Relaxed structures: PbSnS2

Sheets with different numbers of (010) layers were taken from layered PbSnS2, stacked as in the bulk. Indices refer to the conventional cell of the ordered crystal (P21/c). Each sheet stands free in vacuum, and its atoms and in-plane lattice relaxed.

PbSnS2 (P21/c), relaxed in r2SCAN+rVV10:
{"group": "P2_1/c", "cell": {"a": 5.949, "b": 11.471, "c": 5.952, "beta": 92.51}, "sites": [["Pb", "4e", 0.0799, 0.6178, 0.6989], ["S", "4e", 0.1245, 0.6427, 0.1664], ["S", "4e", 0.396, 0.1531, 0.8695], ["Sn", "4e", 0.4389, 0.1243, 0.3097]]}

PbSnS2 (P21/c), relaxed in rVV10:
{"group": "P2_1/c", "cell": {"a": 6.033, "b": 11.75, "c": 6.03, "beta": 91.79}, "sites": [["Pb", "4e", 0.0657, 0.6216, 0.7121], ["S", "4e", 0.1111, 0.6378, 0.1876], ["S", "4e", 0.4077, 0.1521, 0.8516], ["Sn", "4e", 0.4458, 0.1242, 0.2964]]}

A sheet of PbSnS2 (P21/c), 1 layer, relaxed in r2SCAN+rVV10:
8
Lattice="5.9154 0.0132 0 -0.1707 5.9163 0 0 0 16.0165" pbc="T T F"
Pb 1.155 0.41 6.534
Sn 4.089 3.294 6.562
S 4.085 0.641 6.837
S 0.793 3.515 6.92
S 3.751 3.521 9.096
S 1.127 0.635 9.18
Pb 4.112 0.417 9.483
Sn 1.131 3.288 9.454

A sheet of PbSnS2 (P21/c), 1 layer, relaxed in rVV10:
8
Lattice="6.0019 0.0394 0 -0.1473 6.0055 0 0 0 16.0165" pbc="T T F"
Pb 1.167 0.434 6.549
Sn 4.147 3.393 6.578
S 4.119 0.648 6.757
S 0.87 3.55 6.838
S 3.871 3.57 9.179
S 1.118 0.628 9.26
Sn 1.146 3.373 9.439
Pb 4.168 0.453 9.467

A sheet of PbSnS2 (P21/c), 2 layers, relaxed in r2SCAN+rVV10:
16
Lattice="5.9283 -0.0004 0 -0.1848 5.9313 0 0 0 21.9011" pbc="T T F"
Pb 1.004 0.504 6.607
Sn 3.919 3.39 6.652
S 3.908 0.753 6.868
S 0.618 3.62 6.983
S 3.587 3.615 9.204
S 0.923 0.754 9.275
Sn 0.969 3.366 9.526
Pb 4.038 0.529 9.563
Pb 1.705 5.402 12.338
Sn 4.774 2.565 12.375
S 4.821 5.177 12.626
S 2.157 2.316 12.697
S 5.126 2.311 14.918
S 1.836 5.178 15.033
Sn 1.824 2.541 15.249
Pb 4.739 5.427 15.294

A sheet of PbSnS2 (P21/c), 2 layers, relaxed in rVV10:
16
Lattice="6.0135 0.0217 0 -0.1652 6.0185 0 0 0 21.9011" pbc="T T F"
Pb 1.079 0.468 6.557
Sn 4.041 3.427 6.586
S 4.018 0.711 6.743
S 0.738 3.609 6.866
S 3.738 3.628 9.2
S 0.999 0.702 9.285
Pb 4.141 0.489 9.502
Sn 1.045 3.393 9.483
Sn 4.804 2.648 12.418
Pb 1.708 5.551 12.399
S 4.849 5.339 12.616
S 2.11 2.412 12.701
S 5.11 2.432 15.035
S 1.83 5.33 15.158
Sn 1.808 2.613 15.315
Pb 4.769 5.572 15.344

A sheet of PbSnS2 (P21/c), 3 layers, relaxed in r2SCAN+rVV10:
24
Lattice="5.9346 -0.0108 0 -0.1952 5.9355 0 0 0 27.7856" pbc="T T F"
Pb 1.079 0.457 6.684
Sn 3.99 3.337 6.719
S 3.98 0.703 6.939
S 0.682 3.58 7.053
S 3.653 3.57 9.271
S 0.99 0.714 9.355
Pb 4.115 0.474 9.642
Sn 1.038 3.327 9.594
Pb 1.701 5.393 12.388
Sn 4.806 2.545 12.452
S 4.855 5.144 12.672
S 2.191 2.299 12.775
S 5.158 2.294 15.011
S 1.887 5.149 15.114
Sn 1.839 2.55 15.333
Pb 4.669 5.388 15.398
Pb 1.147 0.479 18.144
Sn 4.005 3.321 18.191
S 3.958 0.709 18.431
S 0.686 3.575 18.515
S 3.649 3.574 20.733
S 1.013 0.709 20.847
Pb 4.047 0.452 21.102
Sn 1.022 3.343 21.066

A sheet of PbSnS2 (P21/c), 3 layers, relaxed in rVV10:
24
Lattice="6.0184 0.0136 0 -0.1735 6.0207 0 0 0 27.7856" pbc="T T F"
Pb 1.134 0.435 6.574
Sn 4.092 3.389 6.594
S 4.073 0.676 6.751
S 0.783 3.58 6.878
S 3.784 3.597 9.208
S 1.052 0.675 9.307
Pb 4.197 0.451 9.519
Sn 1.094 3.366 9.496
Sn 4.811 2.654 12.424
Pb 1.678 5.57 12.39
S 4.846 5.327 12.609
S 2.133 2.416 12.731
S 5.142 2.423 15.054
S 1.837 5.32 15.176
Sn 1.802 2.648 15.362
Pb 4.687 5.577 15.396
Pb 1.188 0.444 18.266
Sn 4.104 3.373 18.29
S 4.061 0.682 18.478
S 0.775 3.59 18.578
S 3.792 3.586 20.907
S 1.064 0.669 21.035
Pb 4.144 0.442 21.211
Sn 1.083 3.382 21.192
